Crystal record: Bi8Se9 (R-3m)

Bi8Se9 was derived from Bi8Te9 (R-3m) by replacing Te by Se.

Our DFT code relaxed the cell in r2SCAN+D3(BJ), with our DFT code's soft PAW datasets, plane waves to 500 eV, Gaussian smearing of 0.1 eV. A copy was also relaxed with rVV10 (our DFT code).

Computing times, on virtual CPUs of a shared Intel Xeon (Granite Rapids) server
Method | k-points | One run
r2SCAN+D3(BJ) (our DFT code) | 8×8×8 | 2.6 min on 12 CPUs
r2SCAN+D3(BJ) (VASP) | 8×8×8 | not given
rVV10 (our DFT code) | 8×8×8 | 3.4 min on 8 CPUs
r2SCAN+rVV10 (our DFT code) | 8×8×8 | 7.6 min on 12 CPUs
HSE06+D3(BJ) (our DFT code) | 4×4×4 | 4.2 min on 16 CPUs
One run is the wall time to compute the 17-atom cell from scratch, at fixed geometry with those k-points, plus any analysis of its bands, orbitals and charges, which differs between methods.

Method | Formation energy (eV/atom) | Volume per atom (Å³)
r2SCAN+D3(BJ) | −0.384 | 29.77
rVV10 | −0.337 | 30.78

It has no band gap in r2SCAN+D3(BJ). The tight-binding model GFN1-xTB disagrees on the volume per atom, giving 26.44 Å³.

The measured lattice constant a is 4.222 Å (Zeynalova, 2023), while r2SCAN+D3(BJ) gives 4.189 Å. The measured lattice constant c is 97.1 Å (Zeynalova, 2023), while r2SCAN+D3(BJ) gives 99.912 Å. The measured formation enthalpy is −0.305 eV/atom at 298 K (Zeynalova, 2023; it is an enthalpy at finite temperature), while r2SCAN+D3(BJ) gives −0.384 eV/atom.

At 0 K, the machine-learned potential SevenNet-l3i5+D3(BJ) finds no imaginary vibration in a supercell of 68 atoms.

The crystal is trigonal (R-3m). Its primitive cell in POSCAR format:
Bi8Se9
1.0
4.1887 0 0
2.0943 3.6275 0
-2.0943 -1.2092 33.304
Se Bi
9 8
Direct
0.701 0.701 0.1031
0.5358 0.5358 0.6073
0.9379 0.9379 0.8136
0.299 0.299 0.8969
0.4642 0.4642 0.3927
0.7633 0.7633 0.2898
0 0 0
0.2367 0.2367 0.7102
0.0621 0.0621 0.1864
0.8245 0.8245 0.4734
0.1154 0.1154 0.3461
0.6476 0.6476 0.9427
0.5894 0.5894 0.7681
0.4106 0.4106 0.2319
0.3524 0.3524 0.0573
0.1755 0.1755 0.5266
0.8846 0.8846 0.6539